Relaxed structures from a DFT study of interstitial Si in Sc2O3 (Ia-3)

They can include metastable forms and reference structures, such as a clean host or a free molecule. Learned potentials proposed many of the starting structures, and made any amorphous part.

A periodic cell (O96Sc64Si, charge -1, atomic moments summing to 0.6 μB), relaxed in r2SCAN:
161
Lattice="-9.8336 -9.8336 0 -9.8336 0 -9.8336 0 -9.8336 -9.8336" pbc="T T T"
O -11.24 -11.114 -18.726
O -13.818 -13.352 -18.392
O -16.052 -15.69 -18.288
Sc -12.645 -14.751 -17.241
Sc -11.953 -9.824 -17.205
Sc -14.746 -12.284 -16.867
Sc -9.856 -7.37 -16.856
O -16.038 -13.807 -16.167
O -8.569 -8.912 -16.168
O -15.683 -18.285 -16.124
O -13.819 -16.152 -16.087
O -13.465 -10.764 -16.147
O -10.777 -11.212 -16.034
O -18.281 -16.052 -15.711
O -13.346 -13.455 -15.719
O -11.238 -8.538 -15.686
Sc -12.253 -16.845 -14.807
Sc -14.731 -14.728 -14.796
Sc -7.414 -7.78 -14.829
Sc -9.845 -14.735 -14.731
Sc -17.195 -12.666 -14.737
Sc -12.288 -11.939 -14.747
Sc -9.825 -9.839 -14.713
Sc -9.81 -4.945 -14.717
O -13.301 -18.461 -13.947
O -16.165 -16.053 -13.883
O -11.244 -13.458 -13.797
O -8.447 -11.101 -13.801
O -13.368 -8.55 -13.801
O -6.257 -9.084 -13.652
O -10.768 -16.15 -13.468
O -13.424 -15.688 -13.499
O -15.672 -13.389 -13.466
O -13.818 -11.245 -13.466
O -11.133 -10.765 -13.353
O -8.886 -8.403 -13.441
O -10.783 -6.308 -13.438
O -18.351 -13.835 -13.323
O -8.558 -13.803 -13.345
Sc -14.783 -17.325 -13.099
Sc -9.818 -12.26 -12.631
Sc -16.833 -14.788 -12.28
Sc -11.987 -14.771 -12.293
Sc -2.799 -9.852 -12.323
Sc -12.67 -9.841 -12.291
Sc -11.948 -4.917 -12.285
Sc -7.623 -9.64 -12.188
Sc -9.841 -17.212 -11.947
Sc -14.739 -12.318 -11.94
Sc -4.93 -12.284 -11.949
Sc -9.857 -7.379 -11.905
O -6.366 -7.947 -11.441
O -11.14 -18.725 -11.226
O -8.548 -15.697 -11.233
O -13.443 -13.782 -11.21
O -16.044 -10.802 -11.242
O -6.206 -10.802 -11.22
O -11.188 -8.9 -11.23
O -3.955 -8.401 -11.212
O -8.505 -5.866 -11.192
O -10.76 -13.356 -11.119
O -18.736 -11.235 -11.127
O -8.882 -11.194 -11.121
O -13.846 -8.448 -11.12
O -10.781 -3.515 -11.122
O -11.215 -16.034 -10.781
O -16.135 -13.505 -10.775
O -6.323 -13.464 -10.768
O -13.358 -11.126 -10.767
O -3.543 -11.09 -10.777
Si -5.077 -7.088 -10.765
O -11.23 -6.197 -10.759
O -8.655 -8.539 -10.655
Sc -7.389 -16.859 -9.846
Sc -9.838 -14.745 -9.839
Sc -4.929 -14.741 -9.846
Sc -12.279 -12.651 -9.826
Sc -17.214 -11.968 -9.849
Sc -7.402 -11.943 -9.838
Sc -14.757 -9.854 -9.844
Sc -9.894 -9.874 -9.832
Sc -5 -9.824 -9.815
Sc -12.306 -7.736 -9.838
Sc -2.429 -7.672 -9.782
Sc -9.828 -4.909 -9.83
Sc -12.307 -2.789 -9.842
Sc -7.459 -7.11 -9.731
Sc -4.882 -4.888 -9.726
O -8.435 -13.473 -8.891
O -11.256 -11.145 -8.86
O -16.159 -8.558 -8.939
O -13.365 -6.199 -8.927
O -8.451 -3.62 -8.886
O -6.435 -8.627 -8.746
O -3.323 -6.151 -8.701
O -8.907 -16.152 -8.551
O -15.704 -11.252 -8.572
O -13.759 -13.32 -8.502
O -5.867 -11.243 -8.546
O -3.641 -8.908 -8.481
O -10.804 -8.448 -8.536
O -0.938 -8.44 -8.545
O -8.966 -6.275 -8.502
O -8.559 -0.944 -8.465
O -11.09 -13.811 -8.423
O -8.573 -10.804 -8.42
O -13.473 -8.907 -8.449
O -11.132 -3.96 -8.449
O -6.237 -5.819 -8.314
Sc -14.759 -7.38 -7.77
Sc -4.929 -7.354 -7.762
Sc -9.831 -12.307 -7.701
Sc -9.846 -2.449 -7.723
Sc -7.732 -14.758 -7.383
Sc -16.873 -9.847 -7.422
Sc -11.945 -9.845 -7.38
Sc -7.065 -9.877 -7.314
Sc -7.76 -4.91 -7.341
Sc -2.754 -4.881 -7.289
Sc -9.84 -7.385 -7.018
Sc -4.941 -2.499 -7.032
O -13.446 -10.844 -6.371
O -8.557 -8.902 -6.287
O -1.266 -5.85 -6.259
O -11.124 -5.845 -6.325
O -6.232 -3.976 -6.276
O -8.887 -13.373 -6.182
O -10.766 -11.238 -6.186
O -5.853 -8.445 -6.172
O -3.985 -6.317 -6.156
O -8.922 -3.502 -6.184
O -11.208 -8.558 -5.868
O -6.332 -1.314 -5.926
O -6.293 -11.152 -5.821
O -8.463 -6.209 -5.825
O -3.558 -3.628 -5.79
Sc -14.742 -9.919 -5.039
Sc -12.287 -11.963 -4.915
Sc -9.836 -9.842 -4.909
Sc -4.921 -9.828 -4.915
Sc -7.374 -7.727 -4.913
Sc -2.475 -7.027 -4.898
Sc -4.941 -4.93 -4.908
Sc -7.396 -2.78 -4.893
O -8.438 -11.141 -3.981
O -6.33 -6.208 -3.959
O -1.374 -3.639 -3.979
O -8.903 -8.457 -3.622
O -5.874 -3.517 -3.617
O -3.969 -1.415 -3.649
O -11.116 -10.788 -3.507
O -6.215 -8.901 -3.509
O -3.64 -5.859 -3.491
Sc -9.823 -12.31 -2.807
Sc -4.931 -7.377 -2.802
Sc -7.73 -9.845 -2.459
Sc -7.035 -4.909 -2.456
O -3.636 -3.961 -1.398
O -5.862 -6.305 -1.287
O -8.454 -8.553 -0.944
Sc -0.016 -0.006 -0.013

A periodic cell (O96Sc64Si, charge +1, atomic moments summing to 0.6 μB), relaxed in r2SCAN:
161
Lattice="-9.8336 -9.8336 0 -9.8336 0 -9.8336 0 -9.8336 -9.8336" pbc="T T T"
O -11.213 -11.112 -18.737
O -13.799 -13.345 -18.4
O -16.003 -15.677 -18.319
Sc -12.64 -14.746 -17.208
Sc -11.945 -9.833 -17.227
Sc -14.722 -12.259 -16.887
Sc -9.767 -7.36 -16.839
O -15.984 -13.758 -16.165
O -15.56 -18.325 -16.108
O -10.799 -11.276 -16.055
O -13.457 -10.755 -16.137
O -8.47 -8.888 -16.084
O -13.827 -16.127 -16.042
O -18.063 -15.886 -15.92
O -13.328 -13.445 -15.717
O -11.237 -8.59 -15.697
Sc -16.942 -17.35 -14.998
Sc -17.149 -12.611 -14.751
Sc -9.848 -9.984 -14.819
Sc -12.306 -16.866 -14.749
Sc -9.839 -14.758 -14.738
Sc -14.691 -14.689 -14.748
Sc -12.314 -11.954 -14.735
Sc -4.938 -9.865 -14.73
Sc -14.747 -9.829 -14.743
Si -9.428 -7.309 -13.925
O -13.397 -18.391 -13.803
O -16.041 -15.975 -13.843
O -11.233 -13.486 -13.81
O -8.426 -11.129 -13.806
O -13.351 -8.554 -13.801
O -10.774 -16.162 -13.462
O -15.684 -13.346 -13.455
O -13.828 -11.227 -13.454
O -13.443 -15.695 -13.351
O -18.365 -13.814 -13.394
O -11.154 -10.851 -13.362
O -6.344 -8.814 -13.431
O -10.766 -6.468 -13.357
O -8.54 -13.812 -13.35
O -9.5 -8.755 -13.136
Sc -14.753 -17.203 -12.645
Sc -9.844 -12.315 -12.628
Sc -16.884 -14.784 -12.307
Sc -11.938 -14.762 -12.288
Sc -12.629 -9.851 -12.277
Sc -7.754 -9.842 -12.274
Sc -2.801 -9.833 -12.288
Sc -11.941 -4.902 -12.256
Sc -9.826 -17.215 -11.946
Sc -14.754 -12.3 -11.932
Sc -4.916 -12.283 -11.937
Sc -9.871 -7.388 -11.479
O -8.534 -15.695 -11.25
O -6.213 -10.741 -11.26
O -11.117 -18.735 -11.222
O -13.466 -13.823 -11.222
O -16.037 -10.781 -11.219
O -10.783 -13.357 -11.116
O -18.721 -11.236 -11.111
O -8.906 -11.22 -11.115
O -11.191 -8.948 -11.071
O -13.827 -8.45 -11.113
O -3.975 -8.435 -11.126
O -5.864 -6.318 -11.127
O -8.546 -5.803 -11.107
O -10.767 -3.519 -11.115
O -11.223 -16.046 -10.777
O -16.156 -13.477 -10.779
O -6.297 -13.446 -10.77
O -13.357 -11.137 -10.765
O -3.529 -11.113 -10.77
O -8.418 -8.558 -10.666
O -11.278 -6.168 -10.669
Sc -7.369 -16.86 -9.852
Sc -14.748 -14.751 -9.839
Sc -9.831 -14.765 -9.847
Sc -12.302 -12.66 -9.83
Sc -17.199 -11.949 -9.832
Sc -7.373 -11.919 -9.849
Sc -9.854 -9.889 -9.765
Sc -19.652 -9.823 -9.828
Sc -14.758 -9.848 -9.838
Sc -4.912 -9.819 -9.838
Sc -12.342 -7.762 -9.768
Sc -2.439 -7.726 -9.83
Sc -7.335 -6.992 -9.777
Sc -9.824 -4.859 -9.763
Sc -12.284 -2.784 -9.83
O -8.469 -13.42 -8.963
O -11.252 -11.139 -8.861
O -16.14 -8.543 -8.903
O -6.287 -8.535 -8.881
O -13.357 -6.196 -8.89
O -3.515 -6.209 -8.893
O -8.423 -3.619 -8.861
O -8.881 -16.135 -8.596
O -5.856 -11.214 -8.563
O -13.809 -13.374 -8.535
O -15.678 -11.243 -8.541
O -10.769 -8.447 -8.499
O -0.916 -8.427 -8.528
O -8.902 -6.308 -8.513
O -11.115 -13.827 -8.431
O -8.539 -10.779 -8.418
O -13.465 -8.917 -8.427
O -3.62 -8.898 -8.448
O -6.19 -5.847 -8.419
O -11.123 -3.945 -8.415
O -8.535 -0.929 -8.425
Sc -14.722 -7.362 -7.769
Sc -9.847 -12.281 -7.743
Sc -4.905 -7.382 -7.725
Sc -9.817 -2.456 -7.724
Sc -7.624 -14.644 -7.503
Sc -16.832 -9.851 -7.382
Sc -7.017 -9.822 -7.368
Sc -2.79 -4.923 -7.378
Sc -11.949 -9.839 -7.331
Sc -7.719 -4.924 -7.341
Sc -9.833 -7.378 -6.994
Sc -4.911 -2.473 -7.015
O -13.465 -10.79 -6.282
O -8.536 -8.9 -6.3
O -11.132 -5.859 -6.303
O -1.249 -5.857 -6.263
O -6.193 -3.99 -6.295
O -8.84 -13.267 -6.241
O -10.778 -11.241 -6.19
O -5.847 -8.427 -6.198
O -3.967 -6.317 -6.206
O -8.89 -3.522 -6.192
O -6.292 -11.098 -5.863
O -3.508 -3.642 -5.852
O -6.31 -1.304 -5.854
O -11.23 -8.557 -5.823
O -8.435 -6.205 -5.831
Sc -9.746 -14.6 -5.058
Sc -2.52 -7.062 -4.963
Sc -12.289 -11.955 -4.904
Sc -9.823 -9.842 -4.909
Sc -7.368 -7.727 -4.903
Sc -4.908 -4.913 -4.903
Sc -7.366 -2.824 -4.908
O -8.426 -11.126 -3.969
O -6.287 -6.205 -3.979
O -1.36 -3.681 -3.989
O -8.891 -8.452 -3.625
O -5.84 -3.523 -3.62
O -3.978 -1.399 -3.618
O -11.114 -10.801 -3.509
O -6.199 -8.892 -3.512
O -3.584 -5.865 -3.532
Sc -9.811 -12.298 -2.8
Sc -4.909 -7.38 -2.802
Sc -7.717 -9.835 -2.452
Sc -7.015 -4.919 -2.461
O -3.608 -3.967 -1.417
O -5.835 -6.296 -1.3
O -8.43 -8.549 -0.942
Sc -4.894 -4.905 -0.022

A periodic cell (O96Sc64Si, charge +3, atomic moments summing to 0.7 μB), relaxed in r2SCAN:
161
Lattice="-9.8336 -9.8336 0 -9.8336 0 -9.8336 0 -9.8336 -9.8336" pbc="T T T"
O -11.247 -11.124 -18.758
O -13.823 -13.352 -18.374
O -16.044 -15.679 -18.269
Sc -11.978 -9.894 -17.275
Sc -12.657 -14.747 -17.206
Sc -14.779 -12.288 -16.866
Sc -9.795 -7.331 -16.868
O -8.441 -8.852 -16.241
O -16.045 -13.799 -16.136
O -10.815 -11.322 -16.143
O -13.47 -10.76 -16.142
O -15.659 -18.255 -16.041
O -13.817 -16.123 -16.035
O -18.276 -16.032 -15.676
O -13.361 -13.446 -15.683
O -11.027 -8.666 -15.447
Sc -9.267 -10.399 -15.317
Sc -9.854 -14.734 -14.756
Sc -12.336 -11.951 -14.79
Sc -7.309 -7.691 -14.812
Sc -12.309 -16.848 -14.739
Sc -14.757 -14.737 -14.743
Sc -17.221 -12.624 -14.738
Sc -4.933 -9.839 -14.731
O -13.377 -8.531 -13.858
O -13.4 -18.373 -13.801
O -16.154 -16.026 -13.819
O -11.211 -13.36 -13.778
O -8.345 -11.227 -13.769
Si -10.76 -8.907 -13.825
O -11.001 -10.529 -13.557
O -9.137 -8.64 -13.585
O -10.783 -16.101 -13.456
O -15.69 -13.338 -13.456
O -13.75 -11.218 -13.443
O -6.307 -8.861 -13.374
O -10.727 -6.289 -13.447
O -13.474 -15.677 -13.344
O -18.387 -13.8 -13.35
O -8.544 -13.843 -13.338
Sc -14.763 -17.192 -12.632
Sc -9.773 -12.359 -12.607
Sc -16.86 -14.726 -12.292
Sc -11.953 -14.738 -12.275
Sc -2.819 -9.822 -12.276
Sc -11.937 -4.88 -12.28
Sc -7.716 -9.874 -12.249
Sc -12.752 -9.808 -12.21
Sc -9.846 -17.193 -11.932
Sc -14.753 -12.302 -11.935
Sc -4.92 -12.288 -11.929
Sc -9.86 -7.292 -11.833
O -11.128 -18.717 -11.184
O -8.549 -15.685 -11.206
O -13.462 -13.801 -11.21
O -16.037 -10.77 -11.229
O -6.221 -10.765 -11.223
O -11.137 -8.94 -11.207
O -8.548 -5.837 -11.222
O -10.765 -13.347 -11.109
O -18.736 -11.216 -11.082
O -8.908 -11.226 -11.115
O -13.824 -8.44 -11.132
O -3.991 -8.427 -11.111
O -5.866 -6.293 -11.123
O -10.777 -3.522 -11.118
O -11.241 -16.027 -10.759
O -16.145 -13.451 -10.769
O -6.315 -13.457 -10.763
O -13.361 -11.119 -10.754
O -3.544 -11.118 -10.768
O -8.45 -8.526 -10.836
O -11.228 -6.214 -10.76
Sc -12.323 -2.814 -9.851
Sc -9.829 -19.647 -9.817
Sc -7.379 -16.846 -9.831
Sc -9.842 -14.745 -9.82
Sc -4.925 -14.743 -9.826
Sc -12.293 -12.641 -9.809
Sc -17.202 -11.943 -9.84
Sc -7.379 -11.949 -9.806
Sc -14.752 -9.836 -9.834
Sc -9.838 -9.84 -9.802
Sc -4.931 -9.826 -9.828
Sc -12.304 -7.731 -9.798
Sc -2.476 -7.715 -9.822
Sc -7.366 -7.019 -9.832
Sc -9.831 -4.917 -9.832
Sc -4.92 -4.915 -9.832
O -8.449 -13.458 -8.883
O -11.235 -11.114 -8.882
O -16.111 -8.526 -8.927
O -6.33 -8.54 -8.895
O -13.355 -6.201 -8.897
O -3.542 -6.206 -8.884
O -8.437 -3.646 -8.914
O -15.671 -11.231 -8.562
O -8.903 -16.141 -8.53
O -13.817 -13.356 -8.534
O -5.869 -11.219 -8.54
O -10.777 -8.432 -8.54
O -8.898 -6.313 -8.547
O -11.143 -4.009 -8.474
O -11.129 -13.812 -8.422
O -8.556 -10.768 -8.43
O -13.467 -8.891 -8.439
O -3.643 -8.903 -8.431
O -0.974 -8.457 -8.445
O -6.217 -5.851 -8.439
O -8.555 -0.947 -8.348
Sc -9.854 -2.544 -7.832
Sc -9.848 -12.281 -7.707
Sc -4.942 -7.375 -7.725
Sc -14.733 -7.345 -7.732
Sc -16.752 -9.813 -7.461
Sc -7.719 -14.723 -7.372
Sc -11.956 -9.825 -7.353
Sc -7.045 -9.82 -7.364
Sc -7.725 -4.924 -7.383
Sc -2.817 -4.915 -7.385
Sc -9.847 -7.361 -7.015
Sc -4.911 -2.466 -7.026
O -13.503 -10.766 -6.299
O -8.561 -8.873 -6.299
O -1.309 -5.917 -6.302
O -11.133 -5.829 -6.299
O -6.189 -3.997 -6.314
O -8.901 -13.347 -6.196
O -10.794 -11.216 -6.189
O -5.869 -8.433 -6.197
O -3.997 -6.306 -6.203
O -8.887 -3.432 -6.196
O -6.322 -11.113 -5.85
O -3.522 -3.63 -5.854
O -6.403 -1.279 -5.863
O -11.244 -8.528 -5.845
O -8.452 -6.165 -5.849
Sc -9.828 -14.718 -4.913
Sc -12.307 -11.932 -4.904
Sc -9.848 -9.82 -4.902
Sc -4.95 -9.83 -4.924
Sc -7.398 -7.713 -4.909
Sc -2.542 -6.915 -4.891
Sc -4.917 -4.915 -4.92
Sc -7.291 -2.916 -4.897
O -8.452 -11.107 -3.956
O -6.312 -6.202 -3.973
O -1.403 -3.622 -3.974
O -8.907 -8.424 -3.612
O -5.825 -3.556 -3.609
O -4.006 -1.381 -3.618
O -11.139 -10.761 -3.506
O -6.212 -8.89 -3.515
O -3.62 -5.844 -3.523
Sc -9.842 -12.27 -2.795
Sc -4.953 -7.364 -2.814
Sc -7.736 -9.821 -2.444
Sc -7.019 -4.934 -2.428
O -3.633 -3.98 -1.396
O -5.853 -6.313 -1.284
O -8.453 -8.536 -0.912

A periodic cell (O48Sc32Si, charge +2), relaxed in r2SCAN:
81
Lattice="0 0 -9.8336 0 9.8336 0 9.8336 0 0" pbc="T T T"
Sc 9.751 0.018 -9.814
Sc 2.429 2.853 -9.811
Sc 2.452 7.716 -9.784
Sc 4.924 9.806 -9.788
O 3.509 1.315 -8.941
O 6.281 3.641 -8.908
O 1.357 6.232 -8.908
O 8.399 8.552 -8.912
O 8.802 1.439 -8.609
O 0.901 3.609 -8.592
O 8.511 5.858 -8.46
O 5.817 6.328 -8.549
O 1.227 8.902 -8.453
O 6.173 0.954 -8.445
O 3.603 3.992 -8.448
O 3.902 8.469 -8.432
Sc 4.899 2.467 -7.747
Sc 9.804 7.381 -7.732
Sc 2.652 0.148 -7.48
Sc 7.712 0.02 -7.445
Sc 2.076 4.946 -7.425
Sc 6.988 4.933 -7.393
Sc 9.681 2.616 -7.173
Sc 4.921 7.329 -7.029
O 1.136 1.264 -6.657
O 6.243 8.839 -6.39
O 8.469 4.063 -6.274
O 3.641 5.785 -6.314
O 3.972 1.329 -6.23
O 5.838 3.487 -6.209
O 0.924 6.338 -6.204
O 8.923 8.502 -6.231
O 8.353 1.33 -5.905
O 1.357 3.736 -5.879
O 6.303 6.186 -5.843
O 3.656 8.385 -5.552
Sc 9.779 0.146 -5.053
Sc 2.355 2.185 -5.07
Sc 5.215 0.05 -5.026
Sc 7.374 2.844 -4.919
Sc 4.951 4.857 -4.924
Sc 9.782 4.931 -4.923
Sc 2.479 6.687 -4.879
Sc 7.441 7.7 -4.94
Si 2.57 9.389 -4.803
O 3.527 3.49 -3.968
O 8.441 6.223 -3.956
O 6.321 1.309 -3.94
O 1.697 8.394 -3.801
O 3.519 0.497 -3.739
O 5.94 8.439 -3.664
O 0.976 1.367 -3.642
O 8.882 3.527 -3.642
O 4.014 6.173 -3.598
O 8.651 8.925 -3.578
O 6.191 3.952 -3.489
O 1.267 5.785 -3.497
Sc 4.951 2.482 -2.792
Sc 9.831 7.365 -2.786
Sc 7.706 4.938 -2.451
Sc 2.813 4.857 -2.42
Sc 7.057 9.799 -2.444
Sc 2.07 0.032 -2.189
Sc 9.807 2.478 -2.126
Sc 4.903 7.377 -2.137
O 8.529 0.959 -1.424
O 1.275 3.97 -1.396
O 6.182 5.87 -1.4
O 5.815 1.347 -1.306
O 3.981 3.506 -1.285
O 8.872 6.349 -1.308
O 0.903 8.47 -1.26
O 3.613 8.91 -1.319
O 8.415 3.651 -0.966
O 6.286 8.535 -0.953
O 1.331 1.329 -0.86
O 3.506 6.213 -0.944
Sc 7.319 2.138 -0.05
Sc 4.898 4.932 -0.006
Sc 9.806 4.955 -0.039
Sc 7.348 7.029 -0.006

A periodic cell (O48Sc32Si), relaxed in r2SCAN:
81
Lattice="0 0 -9.8336 0 9.8336 0 9.8336 0 0" pbc="T T T"
Sc 2.446 2.795 -9.829
Sc 4.87 4.93 -9.824
O 3.631 1.338 -8.948
O 6.281 3.641 -8.918
O 8.448 8.487 -8.926
O 1.325 6.331 -8.833
O 1.546 9.352 -8.723
O 8.834 1.531 -8.646
O 0.926 3.59 -8.56
O 4.055 8.396 -8.56
O 5.845 6.291 -8.533
O 6.232 0.927 -8.445
O 3.604 3.99 -8.437
O 8.491 5.772 -8.448
Sc 4.955 2.474 -7.754
Sc 9.646 7.212 -7.584
Sc 2.081 4.93 -7.367
Sc 6.967 4.894 -7.366
Sc 3.197 9.82 -7.358
Sc 7.802 9.799 -7.361
Si 0.784 9.594 -7.226
Sc 9.747 2.553 -7.083
Sc 4.949 7.349 -6.993
O 1.491 1.216 -6.697
O 8.5 4.004 -6.289
O 3.582 5.873 -6.312
O 6.187 8.9 -6.295
O 4.083 1.423 -6.167
O 5.832 3.531 -6.205
O 0.874 6.214 -6.167
O 8.644 8.176 -6.073
O 8.452 1.287 -5.824
O 1.356 3.632 -5.84
O 6.253 6.159 -5.831
O 3.648 8.532 -5.773
Sc 2.386 7.092 -4.983
Sc 4.973 0.01 -4.873
Sc 2.467 2.124 -4.945
Sc 7.346 2.801 -4.916
Sc 4.848 4.908 -4.915
Sc 9.813 4.88 -4.867
Sc 7.251 7.617 -4.814
Sc 9.693 9.69 -4.814
O 3.474 3.622 -3.982
O 6.325 1.296 -3.94
O 8.399 6.151 -3.917
O 1.346 8.525 -3.918
O 0.906 1.356 -3.743
O 8.842 3.494 -3.627
O 3.942 6.315 -3.631
O 5.801 8.462 -3.567
O 3.608 0.96 -3.525
O 6.154 3.973 -3.524
O 1.268 5.855 -3.52
O 8.499 8.827 -3.448
Sc 4.885 2.462 -2.8
Sc 9.819 7.322 -2.764
Sc 2.094 0.009 -2.477
Sc 2.781 4.933 -2.468
Sc 6.994 0 -2.437
Sc 7.673 4.891 -2.442
Sc 9.832 2.475 -2.151
Sc 4.868 7.371 -2.099
O 8.524 0.976 -1.463
O 1.275 3.997 -1.401
O 6.155 5.851 -1.394
O 3.609 8.908 -1.395
O 5.831 1.39 -1.303
O 3.952 3.538 -1.289
O 8.855 6.297 -1.27
O 0.906 8.437 -1.278
O 1.371 1.325 -1.024
O 8.447 3.64 -0.956
O 3.469 6.215 -0.926
O 6.306 8.534 -0.936
Sc 9.75 0.039 -0.083
Sc 4.956 0.008 -0.02
Sc 7.346 2.148 -0.03
Sc -0.001 4.935 -0.024
Sc 7.343 7.005 -0.005
Sc 2.451 7.758 -0.017

A periodic cell (O48Sc32Si, charge -2), relaxed in r2SCAN:
81
Lattice="0 0 -9.8336 0 9.8336 0 9.8336 0 0" pbc="T T T"
Sc 4.942 0.039 -9.799
Sc 2.443 2.796 -9.829
Sc 4.883 4.86 -9.782
Sc 7.389 7.01 -9.794
Sc 2.427 7.732 -9.78
O 3.56 1.322 -8.937
O 6.273 3.586 -8.934
O 1.369 6.207 -8.865
O 8.448 8.542 -8.881
O 8.903 1.398 -8.55
O 5.821 6.302 -8.582
O 4 8.443 -8.581
O 0.93 3.526 -8.542
O 8.568 5.852 -8.464
O 1.254 8.903 -8.462
O 6.225 0.968 -8.427
O 3.605 3.942 -8.406
Sc 4.921 2.458 -7.696
Sc 0.001 7.373 -7.711
Sc 2.747 0.066 -7.451
Sc 7.083 4.845 -7.453
Sc 7.731 0.004 -7.362
Sc 2.104 4.924 -7.348
Sc -0.001 2.46 -7.02
Sc 4.914 7.372 -6.995
O 3.643 5.838 -6.35
O 6.19 8.902 -6.41
O 1.26 0.966 -6.326
O 8.58 3.961 -6.327
O 3.931 1.425 -6.234
O 5.895 3.507 -6.223
O 0.928 6.307 -6.2
O 8.922 8.461 -6.214
O 6.555 6.133 -6.104
O 3.291 8.622 -6.097
O 8.437 1.288 -5.847
O 1.399 3.633 -5.848
Sc 7.387 7.658 -4.971
Sc 4.81 9.775 -4.979
Sc 2.466 2.112 -4.914
Sc 7.373 2.82 -4.917
Sc 0.013 4.926 -4.903
Sc 5.037 5.014 -4.944
Sc 2.502 7.091 -4.926
Sc 0.006 9.832 -4.902
O 6.295 1.393 -3.983
O 3.545 3.556 -3.99
O 8.472 6.208 -3.986
O 1.391 8.548 -3.975
Si 4.965 7.41 -3.939
O 6.154 8.768 -3.78
O 0.95 1.396 -3.62
O 8.892 3.53 -3.621
O 3.764 6.048 -3.628
O 3.627 0.925 -3.533
O 6.216 4.005 -3.528
O 1.231 5.833 -3.495
O 8.638 8.926 -3.487
Sc 4.918 2.463 -2.85
Sc 0.006 7.379 -2.811
Sc 7.072 0.086 -2.478
Sc 2.756 4.823 -2.468
Sc 7.686 4.972 -2.475
Sc 2.155 9.793 -2.472
Sc -0.001 2.461 -2.118
Sc 4.885 7.338 -1.626
O 8.573 0.976 -1.383
O 1.252 3.939 -1.375
O 5.882 1.418 -1.289
O 3.947 3.482 -1.281
O 6.22 5.764 -1.26
O 8.89 6.323 -1.284
O 0.941 8.432 -1.281
O 3.596 8.952 -1.265
O 1.398 1.272 -0.931
O 8.43 3.644 -0.936
O 6.377 8.587 -0.902
O 3.409 6.118 -0.847
Sc 7.383 2.117 -0.004
Sc -0.001 4.918 -0.014
Sc 9.826 9.83 -0.02

A periodic cell (O48Sc32Si, charge -1, atomic moments summing to 0.7 μB), relaxed in r2SCAN:
81
Lattice="0 0 -9.8336 0 9.8336 0 9.8336 0 0" pbc="T T T"
Sc 0.005 0 -9.778
Sc 9.816 4.919 -9.792
Sc 7.372 7.023 -9.776
Sc 2.456 7.72 -9.826
O 3.46 1.246 -9.025
O 6.336 3.627 -8.991
O 1.375 6.218 -8.888
O 8.431 8.562 -8.868
O 6.205 0.846 -8.589
O 3.538 4.049 -8.639
O 3.967 8.427 -8.551
O 8.88 1.412 -8.514
O 0.92 3.53 -8.545
O 5.843 6.286 -8.53
O 8.516 5.832 -8.384
O 1.293 8.896 -8.413
Sc 4.881 2.445 -8.139
Sc 9.806 7.391 -7.713
Sc 2.819 0.016 -7.395
Sc 2.148 4.931 -7.388
Sc 6.972 4.863 -7.358
Sc 7.645 0.12 -7.296
Sc 0.017 2.468 -7.016
Sc 4.915 7.377 -7.022
O 5.083 3.851 -6.597
O 3.894 1.575 -6.368
O 1.333 0.944 -6.303
O 8.491 3.946 -6.253
O 3.585 5.966 -6.309
O 6.219 8.84 -6.298
O 0.932 6.336 -6.211
O 8.894 8.454 -6.2
O 1.387 3.652 -5.873
O 3.544 8.624 -5.856
O 8.597 1.258 -5.801
Si 5.417 2.376 -5.767
O 6.334 6.157 -5.833
Sc 2.443 2.149 -4.892
Sc 4.913 4.928 -4.856
Sc 0.007 4.959 -4.931
Sc 2.477 7.064 -4.931
Sc 7.411 7.699 -4.916
Sc 0.068 9.786 -4.924
Sc 5.012 9.823 -4.86
Sc 7.613 2.66 -4.694
O 8.471 6.219 -3.958
O 3.421 3.701 -3.935
O 1.443 8.552 -3.939
O 6.593 1.173 -3.722
O 3.643 0.936 -3.55
O 0.943 1.4 -3.624
O 3.97 6.344 -3.628
O 5.926 8.386 -3.609
O 9.052 3.618 -3.548
O 1.299 5.892 -3.536
O 8.617 8.855 -3.509
O 6.29 4.041 -3.426
Sc 4.996 2.458 -2.908
Sc 0.036 7.374 -2.774
Sc 2.125 0.017 -2.457
Sc 2.788 4.941 -2.459
Sc 7.777 4.951 -2.426
Sc 7.124 9.722 -2.362
Sc 0.032 2.464 -2.071
Sc 4.932 7.364 -2.119
O 8.59 0.921 -1.359
O 1.28 4.015 -1.379
O 6.231 5.888 -1.383
O 3.621 8.862 -1.438
O 5.842 1.377 -1.282
O 3.998 3.522 -1.346
O 0.95 8.458 -1.258
O 8.915 6.343 -1.235
O 1.378 1.292 -0.948
O 8.466 3.619 -0.924
O 3.527 6.225 -0.948
O 6.287 8.492 -0.892
Sc 2.433 2.844 -0.075
Sc 4.916 4.947 -0.072
Sc 4.905 9.79 -0.074
Sc 7.389 2.071 -0.048
